Trigonal Sc2Al2C2Ge from first principles

Sc2Al2C2Ge was modelled from Sc2Al2C2Si (R3m; itself made from Al4C3 by substitution) by replacing Si by Ge.

Method
Structure relaxed by PBEsol in a DFT program. Relaxed separately: the machine-learned potential SevenNet-0.

Computing times, on virtual CPUs of a shared Intel Xeon (Granite Rapids) server
Method | k-points | One run
PBEsol | 12×12×12 | 2.4 min on 1 CPU
SevenNet-0 | n/a | under 1 s on 1 CPU
One run is the wall time to compute the 7-atom cell from scratch, at fixed geometry with those k-points, plus any analysis of its bands, orbitals and charges, which differs between methods.

A machine-learned potential finds that this structure, once disturbed, distorts and gains at least 251 meV per atom. The density of states is a broadened average over interpolated bands, and can be 20% or more from the value at the Fermi level itself. The formation energy's elemental references include diamond-cubic C.

Structure
{"space_group": "R3m (No. 160, hexagonal axes)", "abc_angstrom": [3.511, 3.511, 31.939], "angles": [90, 90, 120], "sites": [["C", "3a", 0, 0, 0.774], ["C", "3a", 0, 0, 0.0195], ["Al", "3a", 0, 0, 0.316], ["Al", "3a", 0, 0, 0.7092], ["Ge", "3a", 0, 0, 0.2389], ["Sc", "3a", 0, 0, 0.1002], ["Sc", "3a", 0, 0, 0.8421]]}

Properties
Method | Formation energy (eV/atom) | Volume per atom (Å³) | Bulk modulus (GPa) | Density of states at E_F (states/eV per atom)
PBEsol | 0.062 | 16.23 | n/a | 0.53
SevenNet-0 | −0.123 | 16.29 | 105 | n/a

It has no band gap in PBEsol. r2SCAN in a DFT program has no result, as its relaxation didn't settle in 14 steps.

Stability
At 0 K, SevenNet-0 finds it unstable, with imaginary vibration in a supercell of 28 atoms (down to 87i cm⁻¹). In PBEsol it is unstable against its elements.